Relaxed structures: TaMnB4

One point defect at a time was put into strained TaMnB4: B vacancy (site 2 of 4); Mn vacancy; Ta-on-Mn antisite. The perfect cell has 24 atoms. Its lattice was held, and the atoms relaxed.

TaMnB4 (R3m), under +1% of biaxial strain in the (0001) plane, spin-polarized, relaxed in PBEsol (VASP):
{"group": "R3m", "cell": {"a": 3.025, "c": 19.947}, "sites": [["B", "3a", 0, 0, 0.1884], ["B", "3a", 0, 0, 0.3261], ["B", "3a", 0, 0, 0.6594], ["B", "3a", 0, 0, 0.8248], ["Mn", "3a", 0, 0, 0.9268], ["Ta", "3a", 0, 0, 0.0747]]}

A neutral B vacancy (site 2 of 4) in TaMnB4 (R3m), under +1% of biaxial strain in the (0001) plane, 24-atom cell, spin-polarized, relaxed in PBEsol (VASP):
{"group": "R3m", "cell": {"a": 6.051, "c": 19.947}, "sites": [["B", "3a", 0, 0, 0.3211], ["B", "3a", 0, 0, 0.6598], ["B", "3a", 0, 0, 0.8246], ["B", "9b", 0.1673, 0.3346, 0.9914], ["B", "9b", 0.1678, 0.3356, 0.6604], ["B", "9b", 0.17, 0.34, 0.5229], ["B", "9b", 0.1853, 0.3705, 0.1585], ["Mn", "3a", 0, 0, 0.9274], ["Mn", "9b", 0.1759, 0.3518, 0.2604], ["Ta", "3a", 0, 0, 0.0754], ["Ta", "9b", 0.0002, 0.5001, 0.0742]]}

A neutral Mn vacancy in TaMnB4 (R3m), under +1% of biaxial strain in the (0001) plane, 24-atom cell, spin-polarized, relaxed in PBEsol (VASP):
{"group": "R3m", "cell": {"a": 6.051, "c": 19.947}, "sites": [["B", "3a", 0, 0, 0.1887], ["B", "3a", 0, 0, 0.3284], ["B", "3a", 0, 0, 0.6588], ["B", "3a", 0, 0, 0.8275], ["B", "9b", 0.0015, 0.5008, 0.6583], ["B", "9b", 0.1676, 0.3353, 0.5224], ["B", "9b", 0.168, 0.336, 0.6557], ["B", "9b", 0.1683, 0.3367, 0.1596], ["Mn", "9b", 0.006, 0.503, 0.9276], ["Ta", "3a", 0, 0, 0.0716], ["Ta", "9b", 0.1695, 0.3389, 0.4092]]}

A neutral Ta-on-Mn antisite in TaMnB4 (R3m), under +1% of biaxial strain in the (0001) plane, 24-atom cell, spin-polarized, relaxed in PBEsol (VASP):
{"group": "R3m", "cell": {"a": 6.051, "c": 19.947}, "sites": [["B", "3a", 0, 0, 0.1889], ["B", "3a", 0, 0, 0.325], ["B", "3a", 0, 0, 0.6592], ["B", "3a", 0, 0, 0.8185], ["B", "9b", 0.0002, 0.5001, 0.8243], ["B", "9b", 0.004, 0.502, 0.3297], ["B", "9b", 0.0098, 0.5049, 0.1855], ["B", "9b", 0.1687, 0.3373, 0.9951], ["Mn", "9b", 0.1685, 0.337, 0.2603], ["Ta", "3a", 0, 0, 0.0766], ["Ta", "3a", 0, 0, 0.9246], ["Ta", "9b", 0.0027, 0.5014, 0.0741]]}
